Relaxed structures: Ga2Al2B3N7

In Ga2Al2B3N7, every Ga atom was replaced by Sc or In. Each began in the structure of Ga2Al2B3N7, and the atoms and the lattice relaxed within its symmetry.

Ga2Al2B3N7 (Imm2), relaxed in PBEsol (VASP):
{"group": "Imm2", "cell": {"a": 2.844, "b": 2.849, "c": 29.549}, "sites": [["Al", "2b", 0, 0.5, 0.5719], ["Al", "2b", 0, 0.5, 0.9925], ["B", "2b", 0, 0.5, 0.2821], ["B", "2b", 0, 0.5, 0.4235], ["B", "2b", 0, 0.5, 0.724], ["Ga", "2b", 0, 0.5, 0.1535], ["Ga", "2b", 0, 0.5, 0.8527], ["N", "2a", 0, 0, 0.0321], ["N", "2a", 0, 0, 0.196], ["N", "2a", 0, 0, 0.31], ["N", "2a", 0, 0, 0.4523], ["N", "2a", 0, 0, 0.6113], ["N", "2a", 0, 0, 0.753], ["N", "2a", 0, 0, 0.8952]]}

Sc2Al2B3N7 (Imm2), unstable to distortion according to a learned potential, relaxed in PBEsol (VASP):
{"group": "Imm2", "cell": {"a": 2.896, "b": 2.907, "c": 30.686}, "sites": [["Al", "2a", 0, 0, 0.0072], ["Al", "2a", 0, 0, 0.4316], ["B", "2a", 0, 0, 0.2749], ["B", "2a", 0, 0, 0.5728], ["B", "2a", 0, 0, 0.7193], ["N", "2b", 0, 0.5, 0.0451], ["N", "2b", 0, 0.5, 0.1926], ["N", "2b", 0, 0.5, 0.3016], ["N", "2b", 0, 0.5, 0.4695], ["N", "2b", 0, 0.5, 0.6], ["N", "2b", 0, 0.5, 0.7471], ["N", "2b", 0, 0.5, 0.8938], ["Sc", "2a", 0, 0, 0.1464], ["Sc", "2a", 0, 0, 0.8482]]}

In2Al2B3N7 (Imm2), relaxed in PBEsol (VASP):
{"group": "Imm2", "cell": {"a": 2.904, "b": 2.914, "c": 31.238}, "sites": [["Al", "2a", 0, 0, 0.5672], ["Al", "2a", 0, 0, 0.9931], ["B", "2a", 0, 0, 0.28], ["B", "2a", 0, 0, 0.4286], ["B", "2a", 0, 0, 0.7255], ["In", "2a", 0, 0, 0.1514], ["In", "2a", 0, 0, 0.8542], ["N", "2b", 0, 0.5, 0.0299], ["N", "2b", 0, 0.5, 0.2002], ["N", "2b", 0, 0.5, 0.3052], ["N", "2b", 0, 0.5, 0.4557], ["N", "2b", 0, 0.5, 0.6033], ["N", "2b", 0, 0.5, 0.7527], ["N", "2b", 0, 0.5, 0.903]]}

Sc2Al2B3N7 (Imm2), held on the lattice of Ga2Al2B3N7, relaxed in r2SCAN (VASP):
{"group": "Imm2", "cell": {"a": 2.85, "b": 2.855, "c": 29.538}, "sites": [["Al", "2a", 0, 0, 0.5679], ["Al", "2a", 0, 0, 0.9929], ["B", "2a", 0, 0, 0.2805], ["B", "2a", 0, 0, 0.4277], ["B", "2a", 0, 0, 0.7252], ["N", "2b", 0, 0.5, 0.0303], ["N", "2b", 0, 0.5, 0.1986], ["N", "2b", 0, 0.5, 0.307], ["N", "2b", 0, 0.5, 0.4553], ["N", "2b", 0, 0.5, 0.6054], ["N", "2b", 0, 0.5, 0.7528], ["N", "2b", 0, 0.5, 0.9007], ["Sc", "2a", 0, 0, 0.1517], ["Sc", "2a", 0, 0, 0.8539]]}

Sc2Al2B3N7 (Imm2), held on the lattice of Ga2Al2B3N7, relaxed in PBEsol (VASP):
{"group": "Imm2", "cell": {"a": 2.844, "b": 2.849, "c": 29.549}, "sites": [["Al", "2b", 0, 0.5, 0.5683], ["Al", "2b", 0, 0.5, 0.9926], ["B", "2b", 0, 0.5, 0.2806], ["B", "2b", 0, 0.5, 0.4271], ["B", "2b", 0, 0.5, 0.7254], ["N", "2a", 0, 0, 0.0303], ["N", "2a", 0, 0, 0.1991], ["N", "2a", 0, 0, 0.3068], ["N", "2a", 0, 0, 0.4545], ["N", "2a", 0, 0, 0.6062], ["N", "2a", 0, 0, 0.753], ["N", "2a", 0, 0, 0.9002], ["Sc", "2b", 0, 0.5, 0.1523], ["Sc", "2b", 0, 0.5, 0.8536]]}
